TiHfSe4 (P-6m2)

TiHfSe4 was built from WReSe4 (P-6m2; itself made from WSe2 by substitution) by replacing W by Ti, then replacing Re by Hf.

Structure relaxed by PBE+D3(BJ) in the program VASP. Also run on that structure: r2SCAN (VASP).

Computing times, on virtual CPUs of a shared server
Method | k-points | One run
PBE+D3(BJ) (VASP) | 12×12×3 | 2.1 min on 1 CPU
r2SCAN (VASP) | 12×12×3 | 7 min on 1 CPU
One run is the wall time to compute the 6-atom cell from scratch, at fixed geometry with those k-points, plus any analysis of its bands, orbitals and charges, which differs between methods.

The density of states is a broadened average over interpolated bands, and can be 20% or more from the value at the Fermi level itself. The orbitals' densities at the program's own Fermi level add up to more than the PBE+D3(BJ) density of states. Two such values in three are over 10% too low, and some by half.

Formation energy (eV/atom): PBE+D3(BJ) gives −1.059
Volume per atom (Å³): PBE+D3(BJ) gives 22.65
Density of states at E_F (states/eV per atom): PBE+D3(BJ) gives 0.29, r2SCAN gives 0.17

It has no band gap in PBE+D3(BJ), and the states at the Fermi level are mainly Ti d and Se p.

The crystal is hexagonal (P-6m2). Its primitive cell in fractional coordinates:
a, b, c = 3.551, 3.551, 12.449 Å; α, β, γ = 90°, 90°, 120°
Se 0.3333 0.6667 0.6272
Se 0.6667 0.3333 0.1365
Se 0.3333 0.6667 0.3728
Se 0.6667 0.3333 0.8635
Ti 0.6667 0.3333 0.5
Hf 0.3333 0.6667 0